Computed properties of InBiSb (P63/mmc)

InBiSb was built from TlBi2 (P6/mmm) by replacing Tl by In, then replacing 50% of the Bi by Sb in an ordered pattern.

Method
The geometry is from r2SCAN (VASP, 450 eV cutoff) under symmetry constraints. Values from PBEsol (VASP) and the machine-learned potential PET-OMat-S follow a separate relaxation.

Computing times, on virtual CPUs of a shared Intel Xeon server
Method | k-points | One run
r2SCAN (VASP) | 7×7×6 | not given
r2SCAN (GPAW) | 7×7×6 | 80 s on 8 CPUs
PBEsol (VASP) | 7×7×6 | not given
r2SCAN+rVV10 (VASP) | 7×7×6 | not given
PET-OMat-S | n/a | under 1 s on 1 CPU
One run is the wall time to compute the 6-atom cell from scratch, at fixed geometry with those k-points, plus any analysis of its bands, orbitals and charges, which differs between methods.

A machine-learned potential finds that this structure, once disturbed, distorts and gains at least 23 meV per atom. The density of states is a broadened average over interpolated bands, and can be 20% or more from the value at the Fermi level itself. The k-mesh alone can make changes of about 3% in the density of states, so its trend here is hardly resolved.

Properties
Method | Formation energy (eV/atom) | Volume per atom (Å³) | Density of states within 0.4 eV of E_F (states/eV per atom)
r2SCAN | 0.124 | 29.65 | 0.51
PBEsol | 0.047 | 28.42 | 0.53
PET-OMat-S | 0.088 | 30.56 | n/a

It has no band gap in r2SCAN.

Stability
At 0 K, PET-OMat-S finds it unstable, with imaginary vibration at the zone centre (down to 55i cm⁻¹). In r2SCAN it is unstable against its elements.

Structure
Hexagonal, P63/mmc (No. 194), with a = 5.671 Å, c = 6.387 Å
In 2a (0, 0, 0)
Sb 2d (2/3, 1/3, 1/4)
Bi 2c (1/3, 2/3, 1/4)